Relaxed structures: MgZn3Te4

In MgZn3Te4, every Te atom was replaced by S or Se. Each began in the structure of MgZn3Te4, and the atoms and the lattice relaxed within its symmetry.

MgZn3Te4 (I-42m), relaxed in PBEsol (VASP):
{"group": "I-42m", "cell": {"a": 6.166, "c": 12.314}, "sites": [["Mg", "2b", 0, 0, 0.5], ["Te", "8i", 0.2401, 0.2401, 0.8709], ["Zn", "2a", 0, 0, 0], ["Zn", "4d", 0, 0.5, 0.25]]}

MgZn3Te4 (I-42m), relaxed in PBE (CP2K):
{"group": "I-42m", "cell": {"a": 6.297, "c": 12.576}, "sites": [["Mg", "2b", 0, 0, 0.5], ["Te", "8i", 0.2409, 0.2409, 0.8712], ["Zn", "2a", 0, 0, 0], ["Zn", "4d", 0, 0.5, 0.25]]}

MgZn3S4 (I-42m), relaxed in PBEsol (VASP):
{"group": "I-42m", "cell": {"a": 5.433, "c": 10.854}, "sites": [["Mg", "2b", 0, 0, 0.5], ["S", "8i", 0.2414, 0.2414, 0.8714], ["Zn", "2a", 0, 0, 0], ["Zn", "4d", 0, 0.5, 0.25]]}

MgZn3Se4 (I-42m), relaxed in PBE (CP2K):
{"group": "I-42m", "cell": {"a": 5.828, "c": 11.64}, "sites": [["Mg", "2b", 0, 0, 0.5], ["Se", "8i", 0.2418, 0.2418, 0.8716], ["Zn", "2a", 0, 0, 0], ["Zn", "4d", 0, 0.5, 0.25]]}
